HfZrSnS6 (R-3)

HfZrSnS6 was built from HfZrSnSe6 (R3; itself made from HfSe2 by substitution) by rearranging the Sn and Hf atoms into a pattern of space group R-3, then replacing Se by S.

Structure relaxed by r2SCAN+D3(BJ) in the program VASP. Also run on that structure: the hybrid HSE06+D3(BJ) (VASP) and SOGGA11 (VASP). Relaxed separately: rev-vdW-DF2 (VASP).

Computing times, on virtual CPUs of a shared Intel Xeon server
Method | k-points | One run
r2SCAN+D3(BJ) (VASP) | 5×5×5 | not given
r2SCAN+D3(BJ) (GPAW) | 5×5×5 | 57 min on 8 CPUs
rev-vdW-DF2 (VASP) | 5×5×5 | not given
SOGGA11 (VASP) | 5×5×5 | not given
HSE06+D3(BJ) (VASP) | 3×3×3 | not given
One run is the wall time to compute the 18-atom cell from scratch, at fixed geometry with those k-points, plus any analysis of its bands, orbitals and charges, which differs between methods.

The formation energy's elemental references include the S8 molecule. SOGGA11 is a GGA of the Minnesota family, which keeps the gradient expansion to second order and was otherwise fitted to molecules. SOGGA11 typically makes a semiconductor's gap 1.0 eV too narrow.

data_HfZrSnS6
_symmetry_space_group_name_H-M 'R-3'
_symmetry_Int_Tables_number 148
_cell_length_a 6.33
_cell_length_b 6.33
_cell_length_c 35.408
_cell_angle_alpha 90
_cell_angle_beta 90
_cell_angle_gamma 120
loop_
_atom_site_label
_atom_site_fract_x
_atom_site_fract_y
_atom_site_fract_z
S1 0.0002 0.3369 0.0414
S2 0.3339 0.0037 0.207
Zr1 0 0 0.5
Zr2 0 0 0
Sn1 0 0 0.3333
Hf1 0 0 0.1668

Hf has 6 S at 2.54 Å; Zr has 6 S at 2.57 to 2.59 Å; Sn has 6 S at 2.56 Å.

Property | r2SCAN+D3(BJ) | HSE06+D3(BJ) | rev-vdW-DF2 | SOGGA11
Band gap (eV) | 0.82 | 1.36 | 0.37 | 0.82
Formation energy (eV/atom) | −1.410 | n/a | −1.277 | n/a
Volume per atom (Å³) | 22.76 | n/a | 22.63 | n/a
Harmonic-mean electron mass (m_e) | 0.568 | n/a | 0.528 | 0.592
Harmonic-mean hole mass (m_e) | 0.89 | n/a | 0.65 | 1.19

In r2SCAN+D3(BJ) the gap is indirect; the valence edge is mainly S p; the conduction edge is mainly Zr d and Sn s.